Relaxed structures: Pt3PdSi2

Biaxial strain was applied to Pt3PdSi2 in the (010) plane. Positive strain is tensile. Indices refer to the conventional cell of the ordered crystal (Amm2). On the hexagonal axes of the simpler crystal in which Pd and Pt aren't told apart, (010) is of the type {10-10}. The atoms and the rest of the lattice relaxed, so that the only stress is the imposed one.

Pt3PdSi2 (Amm2), relaxed in r2SCAN (VASP):
{"group": "Amm2", "cell": {"a": 7.281, "b": 11.169, "c": 6.426}, "sites": [["Pd", "2b", 0.5, 0, 0.3917], ["Pd", "4d", 0, 0.1988, 0.8143], ["Pt", "2a", 0, 0, 0.387], ["Pt", "4c", 0.2411, 0, 0.7311], ["Pt", "4e", 0.5, 0.1884, 0.7918], ["Pt", "8f", 0.2537, 0.1352, 0.1356], ["Si", "2a", 0, 0, 0.0051], ["Si", "2b", 0.5, 0, 0.9961], ["Si", "8f", 0.2524, 0.1667, 0.5008]]}

Pt3PdSi2 (Amm2), -2% biaxial strain in the (010) plane, relaxed in PBEsol (VASP):
{"group": "Amm2", "cell": {"a": 7.024, "b": 11.474, "c": 6.302}, "sites": [["Pd", "2b", 0.5, 0, 0.3889], ["Pd", "4d", 0, 0.1947, 0.8024], ["Pt", "2a", 0, 0, 0.3863], ["Pt", "4c", 0.2454, 0, 0.7317], ["Pt", "4e", 0.5, 0.1899, 0.7925], ["Pt", "8f", 0.2518, 0.1361, 0.1368], ["Si", "2a", 0, 0, 0.0037], ["Si", "2b", 0.5, 0, 0.9996], ["Si", "8f", 0.2506, 0.1678, 0.5053]]}

Pt3PdSi2 (Amm2), -1% biaxial strain in the (010) plane, relaxed in PBEsol (VASP):
{"group": "Amm2", "cell": {"a": 7.096, "b": 11.312, "c": 6.367}, "sites": [["Pd", "2b", 0.5, 0, 0.3904], ["Pd", "4d", 0, 0.1961, 0.8061], ["Pt", "2a", 0, 0, 0.3874], ["Pt", "4c", 0.2444, 0, 0.7313], ["Pt", "4e", 0.5, 0.1903, 0.7945], ["Pt", "8f", 0.2521, 0.1354, 0.1361], ["Si", "2a", 0, 0, 0.0037], ["Si", "2b", 0.5, 0, 0.9983], ["Si", "8f", 0.2513, 0.1673, 0.503]]}

Pt3PdSi2 (Amm2), +1% biaxial strain in the (010) plane, relaxed in PBEsol (VASP):
{"group": "Amm2", "cell": {"a": 7.239, "b": 10.996, "c": 6.495}, "sites": [["Pd", "2b", 0.5, 0, 0.6084], ["Pd", "4d", 0, 0.1995, 0.1851], ["Pt", "2a", 0, 0, 0.6111], ["Pt", "4c", 0.2438, 0, 0.2701], ["Pt", "4e", 0.5, 0.193, 0.1967], ["Pt", "8f", 0.2521, 0.1347, 0.8661], ["Si", "2a", 0, 0, 0.9973], ["Si", "2b", 0.5, 0, 0.0037], ["Si", "8f", 0.2528, 0.1658, 0.5028]]}

Pt3PdSi2 (Amm2), +2% biaxial strain in the (010) plane, relaxed in PBEsol (VASP):
{"group": "Amm2", "cell": {"a": 7.311, "b": 10.84, "c": 6.56}, "sites": [["Pd", "2b", 0.5, 0, 0.6092], ["Pd", "4d", 0, 0.2009, 0.182], ["Pt", "2a", 0, 0, 0.6105], ["Pt", "4c", 0.2453, 0, 0.2711], ["Pt", "4e", 0.5, 0.1966, 0.1877], ["Pt", "8f", 0.2512, 0.1348, 0.8677], ["Si", "2a", 0, 0, 0.9987], ["Si", "2b", 0.5, 0, 0.0041], ["Si", "8f", 0.2528, 0.1646, 0.5064]]}

Pt3PdSi2 (Amm2), +2% biaxial strain in the (010) plane, relaxed in r2SCAN (VASP):
{"group": "Amm2", "cell": {"a": 7.425, "b": 10.839, "c": 6.56}, "sites": [["Pd", "2b", 0.5, 0, 0.611], ["Pd", "4d", 0, 0.2022, 0.1778], ["Pt", "2a", 0, 0, 0.612], ["Pt", "4c", 0.2453, 0, 0.2728], ["Pt", "4e", 0.5, 0.1977, 0.1835], ["Pt", "8f", 0.2513, 0.135, 0.8685], ["Si", "2a", 0, 0, 0.9985], ["Si", "2b", 0.5, 0, 0.0055], ["Si", "8f", 0.2533, 0.1644, 0.5077]]}

Pt3PdSi2 (Amm2), +2% biaxial strain in the (010) plane, other dimensions held, relaxed in PBEsol (VASP):
{"group": "Amm2", "cell": {"a": 7.311, "b": 11.153, "c": 6.56}, "sites": [["Pd", "2b", 0.5, 0, 0.6101], ["Pd", "4d", 0, 0.1995, 0.1805], ["Pt", "2a", 0, 0, 0.6148], ["Pt", "4c", 0.2414, 0, 0.2724], ["Pt", "4e", 0.5, 0.1899, 0.1992], ["Pt", "8f", 0.2535, 0.1356, 0.8651], ["Si", "2a", 0, 0, 0.9962], ["Si", "2b", 0.5, 0, 0.0046], ["Si", "8f", 0.2534, 0.166, 0.5025]]}
